Computed properties of Hg2Zn5Cd3S2Te8 (P1)

Hg2Zn5Cd3S2Te8 was built from HgZn4STe4 (I-4; itself made from ZnTe by substitution) by replacing 37.5% of the Zn by Cd in an ordered pattern.

How was it computed?
Structure relaxed by r2SCAN in the program VASP. Also run on that structure: the hybrid HSE06 (VASP).

Computing times, on virtual CPUs of a shared AMD EPYC server
Method | k-points | One run
r2SCAN (VASP) | 4×2×2 | 3.7 min on 12 CPUs
HSE06 (VASP) | 2×1×1 | 2.9 min on 4 CPUs
r2SCANh (VASP) | 2×1×1 | 3.4 min on 4 CPUs
One run is the wall time to compute the 20-atom cell from scratch, at fixed geometry with those k-points, plus any analysis of its bands, orbitals and charges, which differs between methods.

Spin-orbit coupling is left out of the properties listed below, though the crystal holds Hg and Te. The formation energy's elemental references include the S8 molecule.

Where are the atoms?
The crystal is triclinic (P1). Its primitive cell in POSCAR format:
Hg2Zn5Cd3S2Te8
1.0
-0.001 -0.0111 6.1933
-9.7752 -0.0836 0.0016
-0.0836 -9.7631 0.0174
S Cd Zn Te Hg
2 3 5 8 2
Direct
0.0148 0.0061 0.0131
0.5298 0.4997 0.4976
0.2759 0.5881 0.6852
0.7745 0.9145 0.8179
0.2769 0.4047 0.3122
0.7751 0.0878 0.1846
0.7301 0.6844 0.4038
0.2263 0.1826 0.9101
0.2281 0.8228 0.0995
0.7284 0.315 0.5922
0.9815 0.7891 0.5948
0.4974 0.2765 0.0965
0.9991 0.382 0.791
0.5152 0.8921 0.2871
0.493 0.1163 0.7076
0.006 0.616 0.2087
0.4775 0.7137 0.9081
0.9681 0.2066 0.3946
0.2517 0.0016 0.4938
0.7506 0.5005 0.0015

What is known of its stability?
At 0 K, the machine-learned potential PET-OMat-S+D3(BJ) finds no imaginary vibration in a supercell of 40 atoms. Its r2SCAN energy of mixing from HgZn4STe4 and HgCd4STe4 in the I-4 structure is +3 meV/atom.

What does the calculation predict?
Property | r2SCAN | HSE06
Band gap (eV) | 1.04 | 1.52
Formation energy (eV/atom) | −0.529 | n/a
Volume per atom (Å³) | 29.55 | n/a
Harmonic-mean electron mass (m_e) | 0.091 | n/a

In r2SCAN the gap is direct in this ordered cell; the valence edge is mainly Te p; the conduction edge is mainly Te s and Zn s. GAM in the program VASP disagrees on the formation energy, giving −0.311 eV/atom. PBEsol in the program VASP disagrees on the band gap, giving 0.56 eV.